Ca3PN3 (P4/mmm)

This crystal was modelled from Mg3BN3 (Pmmm) by replacing Mg by Ca, then replacing B by P.

Our DFT code relaxed the cell in r2SCAN, with our DFT code's soft PAW datasets, plane waves to 500 eV, Gaussian smearing of 0.1 eV. A copy was also relaxed with the hybrid HSE06 (our DFT code) and PBEsol (our DFT code).

Computing times, on virtual CPUs of a shared AMD EPYC server
Method | k-points | One run
r2SCAN (our DFT code) | 11×11×5 | 47 s on 1 CPU
PBEsol (our DFT code) | 11×11×5 | 22 s on 1 CPU
rSCAN (VASP) | 11×11×5 | not given
MS0 (VASP) | 11×11×5 | not given
HSE06 (our DFT code) | 10×10×5 | 46 s on 6 CPUs
HSEsol (our DFT code) | 10×10×5 | 47 s on 6 CPUs
RPA@r2SCAN (VASP) | n/a | not given
One run is the wall time to compute the 7-atom cell from scratch, at fixed geometry with those k-points, plus any analysis of its bands, orbitals and charges, which differs between methods. The RPA's time for a cell covers about twenty starts of its program, on the primitive cell and several k-meshes, which count as one run.

A machine-learned potential finds that this structure, once disturbed, distorts and gains at least 181 meV per atom. The formation energy's elemental references include orthorhombic P. HSE06 tends to make a metal's bands too wide and its moments too large, so a GGA is often nearer to measurement. The density of states is a broadened average over interpolated bands, and can be 20% or more from the value at the Fermi level itself.

Formation energy (eV/atom): r2SCAN gives −0.850, HSE06 gives −0.617, PBEsol gives −0.805
Volume per atom (Å³): r2SCAN gives 15.27, HSE06 gives 15.47, PBEsol gives 14.89
Bulk modulus (GPa): HSE06 gives 75, PBEsol gives 83
Density of states at E_F (states/eV per atom): r2SCAN gives 0.37, HSE06 gives 0.22, PBEsol gives 0.41
Shear modulus (GPa): HSE06 gives 58, PBEsol gives 58
Debye temperature from elasticity (K): HSE06 gives 585, PBEsol gives 583

It has no band gap in r2SCAN. It has none in HSE06 or HSEsol either.

At 0 K, r2SCAN finds it unstable, with imaginary vibration at the zone centre (down to 522i cm⁻¹). The RPA's numerical error is about 5 meV per atom in a crystal with a clear gap and 15 in one without, or at times three times that, so it doesn't resolve smaller differences. In RPA@r2SCAN (VASP), at the r2SCAN geometry, this crystal's formation energy from the elements is −0.691 eV/atom.

The crystal is tetragonal (P4/mmm). Its primitive cell in POSCAR format:
Ca3PN3
1.0
3.5492 0 0
0 3.5492 0
0 0 8.4864
P N Ca
1 3 3
Direct
0 0 0.5
0.5 0.5 0
0 0 0.3097
0 0 0.6903
0 0 0
0.5 0.5 0.2723
0.5 0.5 0.7277